Relaxed structures: Pb3Se2Te

One point defect at a time was put into Pb3Se2Te: Te vacancy; Pb vacancy (next to 6 Se). The perfect cell has 24 atoms. Its lattice was held, and the atoms relaxed.

Pb3Se2Te (P-3m1), relaxed in SCAN (VASP):
{"group": "P-3m1", "cell": {"a": 4.431, "c": 10.847}, "sites": [["Pb", "1a", 0, 0, 0], ["Pb", "2d", "1/3", "2/3", 0.319], ["Se", "2d", "1/3", "2/3", 0.8404], ["Te", "1b", 0, 0, 0.5]]}

Pb3Se2Te (P-3m1), relaxed in LDA (CP2K):
{"group": "P-3m1", "cell": {"a": 4.33, "c": 10.584}, "sites": [["Pb", "1a", 0, 0, 0], ["Pb", "2d", "1/3", "2/3", 0.3186], ["Se", "2d", "1/3", "2/3", 0.8404], ["Te", "1b", 0, 0, 0.5]]}

A neutral Te vacancy in Pb3Se2Te (P-3m1), 24-atom cell, relaxed in r2SCAN (our DFT code):
{"group": "P-3m1", "cell": {"a": 8.905, "c": 10.896}, "sites": [["Pb", "1a", 0, 0, 0], ["Pb", "2d", "1/3", "2/3", 0.3198], ["Pb", "3e", 0, 0.5, 0], ["Pb", "6i", 0.1611, 0.3223, 0.6769], ["Se", "2d", "1/3", "2/3", 0.8285], ["Se", "6i", 0.1669, 0.3338, 0.1594], ["Te", "3f", 0, 0.5, 0.5]]}

A neutral Te vacancy in Pb3Se2Te (P-3m1), 24-atom cell, relaxed in PBEsol (our DFT code):
{"group": "P-3m1", "cell": {"a": 8.79, "c": 10.756}, "sites": [["Pb", "1a", 0, 0, 0], ["Pb", "2d", "1/3", "2/3", 0.3187], ["Pb", "3e", 0, 0.5, 0], ["Pb", "6i", 0.1616, 0.3232, 0.6775], ["Se", "2d", "1/3", "2/3", 0.8274], ["Se", "6i", 0.1671, 0.3342, 0.1588], ["Te", "3f", 0, 0.5, 0.5]]}

A neutral Te vacancy in Pb3Se2Te (P-3m1), 24-atom cell, relaxed in SCAN (VASP):
{"group": "P-3m1", "cell": {"a": 8.861, "c": 10.847}, "sites": [["Pb", "1a", 0, 0, 0], ["Pb", "2d", "1/3", "2/3", 0.3193], ["Pb", "3e", 0, 0.5, 0], ["Pb", "6i", 0.1614, 0.3228, 0.6774], ["Se", "2d", "1/3", "2/3", 0.8267], ["Se", "6i", 0.1669, 0.3339, 0.1587], ["Te", "3f", 0, 0.5, 0.5]]}

A neutral Te vacancy in Pb3Se2Te (P-3m1), 24-atom cell, relaxed in LDA (CP2K):
{"group": "P-3m1", "cell": {"a": 8.659, "c": 10.584}, "sites": [["Pb", "1a", 0, 0, 0], ["Pb", "2d", "1/3", "2/3", 0.3185], ["Pb", "3e", 0, 0.5, 0], ["Pb", "6i", 0.1605, 0.321, 0.6769], ["Se", "2d", "1/3", "2/3", 0.8268], ["Se", "6i", 0.1672, 0.3343, 0.1583], ["Te", "3f", 0, 0.5, 0.5]]}

A neutral Pb vacancy (next to 6 Se) in Pb3Se2Te (P-3m1), 24-atom cell, relaxed in r2SCAN (our DFT code):
{"group": "P-3m1", "cell": {"a": 8.905, "c": 10.896}, "sites": [["Pb", "2d", "1/3", "2/3", 0.3134], ["Pb", "3e", 0, 0.5, 0], ["Pb", "6i", 0.1653, 0.3305, 0.6838], ["Se", "2d", "1/3", "2/3", 0.8403], ["Se", "6i", 0.1736, 0.3473, 0.1648], ["Te", "1b", 0, 0, 0.5], ["Te", "3f", 0, 0.5, 0.5]]}

A neutral Pb vacancy (next to 6 Se) in Pb3Se2Te (P-3m1), 24-atom cell, relaxed in PBEsol (our DFT code):
{"group": "P-3m1", "cell": {"a": 8.79, "c": 10.756}, "sites": [["Pb", "2d", "1/3", "2/3", 0.3121], ["Pb", "3e", 0, 0.5, 0], ["Pb", "6i", 0.1654, 0.3307, 0.6837], ["Se", "2d", "1/3", "2/3", 0.8404], ["Se", "6i", 0.1707, 0.3415, 0.1617], ["Te", "1b", 0, 0, 0.5], ["Te", "3f", 0, 0.5, 0.5]]}

A neutral Pb vacancy (next to 6 Se) in Pb3Se2Te (P-3m1), 24-atom cell, relaxed in SCAN (VASP):
{"group": "P-3m1", "cell": {"a": 8.861, "c": 10.847}, "sites": [["Pb", "2d", "1/3", "2/3", 0.3131], ["Pb", "3e", 0, 0.5, 0], ["Pb", "6i", 0.1653, 0.3306, 0.6839], ["Se", "2d", "1/3", "2/3", 0.8408], ["Se", "6i", 0.1726, 0.3453, 0.1636], ["Te", "1b", 0, 0, 0.5], ["Te", "3f", 0, 0.5, 0.5]]}

A neutral Pb vacancy (next to 6 Se) in Pb3Se2Te (P-3m1), 24-atom cell, relaxed in LDA (CP2K):
{"group": "P-3m1", "cell": {"a": 8.659, "c": 10.584}, "sites": [["Pb", "2d", "1/3", "2/3", 0.31], ["Pb", "3e", 0, 0.5, 0], ["Pb", "6i", 0.1657, 0.3315, 0.6832], ["Se", "2d", "1/3", "2/3", 0.8407], ["Se", "6i", 0.1702, 0.3403, 0.1607], ["Te", "1b", 0, 0, 0.5], ["Te", "3f", 0, 0.5, 0.5]]}
